Relaxed structures: In4PAsSb2

In In4PAsSb2, every As atom was replaced by N or Bi. Each began in the structure of In4PAsSb2, and the atoms and the lattice relaxed within its symmetry.

In4PNSb2 (R3m), relaxed in r2SCAN (our DFT code):
{"group": "R3m", "cell": {"a": 4.232, "c": 42.417}, "sites": [["In", "3a", 0, 0, 0.2032], ["In", "3a", 0, 0, 0.4406], ["In", "3a", 0, 0, 0.6779], ["In", "3a", 0, 0, 0.9314], ["N", "3a", 0, 0, 0.2536], ["P", "3a", 0, 0, 0.9923], ["Sb", "3a", 0, 0, 0.5062], ["Sb", "3a", 0, 0, 0.7449]]}

In4PNSb2 (R3m), relaxed in HSE06 (our DFT code):
{"group": "R3m", "cell": {"a": 4.226, "c": 42.308}, "sites": [["In", "3a", 0, 0, 0.0685], ["In", "3a", 0, 0, 0.3219], ["In", "3a", 0, 0, 0.5594], ["In", "3a", 0, 0, 0.797], ["N", "3a", 0, 0, 0.7466], ["P", "3a", 0, 0, 0.0077], ["Sb", "3a", 0, 0, 0.255], ["Sb", "3a", 0, 0, 0.4938]]}

In4PNSb2 (R3m), relaxed in LDA (CP2K):
{"group": "R3m", "cell": {"a": 4.171, "c": 42.032}, "sites": [["In", "3a", 0, 0, 0.2034], ["In", "3a", 0, 0, 0.4407], ["In", "3a", 0, 0, 0.6778], ["In", "3a", 0, 0, 0.9312], ["N", "3a", 0, 0, 0.2539], ["P", "3a", 0, 0, 0.9922], ["Sb", "3a", 0, 0, 0.5061], ["Sb", "3a", 0, 0, 0.7446]]}

In4PBiSb2 (R3m), relaxed in r2SCAN (our DFT code):
{"group": "R3m", "cell": {"a": 4.555, "c": 44.783}, "sites": [["Bi", "3a", 0, 0, 0.2524], ["In", "3a", 0, 0, 0.1877], ["In", "3a", 0, 0, 0.4355], ["In", "3a", 0, 0, 0.6833], ["In", "3a", 0, 0, 0.9441], ["P", "3a", 0, 0, 0.0013], ["Sb", "3a", 0, 0, 0.4989], ["Sb", "3a", 0, 0, 0.7468]]}

In4PBiSb2 (R3m), relaxed in PBEsol (our DFT code):
{"group": "R3m", "cell": {"a": 4.529, "c": 44.563}, "sites": [["Bi", "3a", 0, 0, 0.7476], ["In", "3a", 0, 0, 0.0555], ["In", "3a", 0, 0, 0.3169], ["In", "3a", 0, 0, 0.5646], ["In", "3a", 0, 0, 0.8124], ["P", "3a", 0, 0, 0.9984], ["Sb", "3a", 0, 0, 0.2533], ["Sb", "3a", 0, 0, 0.5013]]}

In4PBiSb2 (R3m), relaxed in HSE06 (our DFT code):
{"group": "R3m", "cell": {"a": 4.548, "c": 44.72}, "sites": [["Bi", "3a", 0, 0, 0.7476], ["In", "3a", 0, 0, 0.056], ["In", "3a", 0, 0, 0.3167], ["In", "3a", 0, 0, 0.5644], ["In", "3a", 0, 0, 0.8123], ["P", "3a", 0, 0, 0.9988], ["Sb", "3a", 0, 0, 0.2531], ["Sb", "3a", 0, 0, 0.5011]]}

In4PBiSb2 (R3m), relaxed in LDA (CP2K):
{"group": "R3m", "cell": {"a": 4.491, "c": 44.113}, "sites": [["Bi", "3a", 0, 0, 0.2525], ["In", "3a", 0, 0, 0.1877], ["In", "3a", 0, 0, 0.4355], ["In", "3a", 0, 0, 0.6831], ["In", "3a", 0, 0, 0.9441], ["P", "3a", 0, 0, 0.0015], ["Sb", "3a", 0, 0, 0.4989], ["Sb", "3a", 0, 0, 0.7468]]}
